Relaxed structures: MgPb4S5

One point defect at a time was put into MgPb4S5: S vacancy (site 3 of 3); Pb vacancy (site 2 of 2). The perfect cell has 30 atoms. Its lattice was held, and the atoms relaxed.

A neutral S vacancy (site 3 of 3) in MgPb4S5 (Immm), 30-atom cell, relaxed in r2SCAN:
29
Lattice="4.0616 5.8909 0 8.1232 -5.8909 0 -2.0308 -2.9455 -10.4401" pbc="T T T"
Mg 2.031 -2.945 -10.423
S 6.128 -0.109 -10.398
S 1.995 0.109 -10.398
S 4.042 -2.953 -8.681
S 0.02 -2.938 -8.681
S 8.123 -2.945 -8.693
Pb 4.095 -5.914 -8.382
Pb 8.09 -5.868 -8.382
Pb 4.062 0 -8.359
Pb 2.031 -2.945 -6.357
Pb 6.092 -3.016 -6.31
Pb 10.154 -2.875 -6.31
S 6.156 -0.059 -6.206
S 1.968 0.059 -6.206
S 4.059 -2.956 -4.287
S 8.123 -2.945 -4.31
S 4.064 2.956 -4.287
Pb 7.927 -5.892 -4.214
Pb 8.319 0.001 -4.214
Pb 4.062 0 -4.047
Pb 6.107 -2.916 -2.007
Pb 2.016 2.916 -2.007
Pb 6.092 2.945 -2.005
S 10.154 0 -1.778
S 2.105 -0.01 -1.721
S 6.019 0.01 -1.721
S 8.123 -2.945 -0.038
Mg 8.116 0.062 -0.004
Mg 4.069 5.828 -0.004

A neutral S vacancy (site 3 of 3) in MgPb4S5 (Immm), 30-atom cell, relaxed in PBEsol:
29
Lattice="4.0339 5.8267 0 8.0678 -5.8267 0 -2.017 -2.9133 -10.2865" pbc="T T T"
S 1.988 0.03 -10.248
S 6.08 -0.03 -10.248
S -0.004 -2.907 -8.542
S 4.038 -2.92 -8.542
S 8.068 -2.913 -8.534
Pb 4.088 -5.836 -8.228
Pb 8.014 -5.817 -8.228
Pb 4.034 0 -8.245
Pb 6.052 -3.023 -6.252
Pb 2.017 -2.913 -6.267
Pb 10.083 -2.804 -6.252
S 6.103 -0.06 -6.096
S 1.965 0.06 -6.096
S 4.032 -2.93 -4.218
S 8.068 -2.913 -4.23
S 4.036 2.93 -4.218
Pb 7.942 -5.821 -4.112
Pb 8.194 -0.006 -4.112
Pb 4.034 0 -4.031
Pb 6.057 -2.897 -2.001
Pb 2.011 2.897 -2.001
Pb 6.051 2.913 -1.981
S 2.031 -0.004 -1.739
S 6.037 0.004 -1.739
S 10.085 0 -1.731
S 8.068 -2.913 -0.021
Mg 4.034 0 -0.003
Mg 8.068 0.025 -0.005
Mg 4.034 5.802 -0.005

A neutral Pb vacancy (site 2 of 2) in MgPb4S5 (Immm), 30-atom cell, relaxed in r2SCAN:
29
Lattice="4.0616 5.8909 0 8.1232 -5.8909 0 -2.0308 -2.9455 -10.4401" pbc="T T T"
S 6.077 -5.539 -10.411
Mg 6.092 -2.945 -10.373
Mg 1.982 -2.649 -10.432
S 6.108 -0.352 -10.411
Mg 2.08 2.649 -10.432
S 2.031 0 -10.348
S 3.86 -2.96 -8.739
S 8.324 -2.931 -8.739
S 0 -2.945 -8.632
Pb 4.062 -5.891 -8.435
Pb 8.074 -5.795 -8.379
Pb 4.111 -0.096 -8.379
Pb 2.113 -2.987 -6.397
Pb 10.072 -2.904 -6.397
S 6.085 -5.926 -6.152
S 2.031 0 -6.219
S 6.1 0.035 -6.152
Pb 8.077 -5.856 -4.177
Pb 4.108 -0.035 -4.177
Pb 8.123 0 -4.22
S 4.062 2.945 -4.153
S 4.027 -2.951 -4.11
S 8.158 -2.94 -4.11
Pb 6.092 -2.945 -2.066
Pb 10.117 -2.927 -2.09
Pb 6.129 2.927 -2.09
S 5.978 0.007 -1.83
S 10.268 -0.007 -1.83
S 2.031 0 -1.692

A neutral Pb vacancy (site 2 of 2) in MgPb4S5 (Immm), 30-atom cell, relaxed in PBEsol:
29
Lattice="4.0339 5.8267 0 8.0678 -5.8267 0 -2.017 -2.9133 -10.2865" pbc="T T T"
S 6.04 -5.533 -10.264
Mg 1.976 -2.665 -10.279
S 6.062 -0.294 -10.264
Mg 2.058 2.665 -10.279
Mg 6.051 -2.913 -10.223
S 2.017 0 -10.212
S 3.857 -2.93 -8.605
S 8.245 -2.897 -8.605
S 0 -2.913 -8.499
Pb 4.034 -5.827 -8.276
Pb 8.023 -5.749 -8.246
Pb 4.078 -0.078 -8.246
Pb 2.099 -2.953 -6.28
Pb 10.002 -2.874 -6.28
S 6.046 -5.858 -6.079
S 2.017 0 -6.124
S 6.056 0.031 -6.079
Pb 8.029 -5.791 -4.108
S 4.012 -2.919 -4.068
S 8.09 -2.908 -4.068
Pb 4.073 -0.035 -4.108
Pb 8.068 0 -4.13
S 4.034 2.913 -4.116
Pb 10.054 -2.896 -2.051
Pb 6.082 2.896 -2.051
Pb 6.051 -2.913 -2.036
S 5.968 -0.001 -1.81
S 10.167 0.001 -1.81
S 2.017 0 -1.704
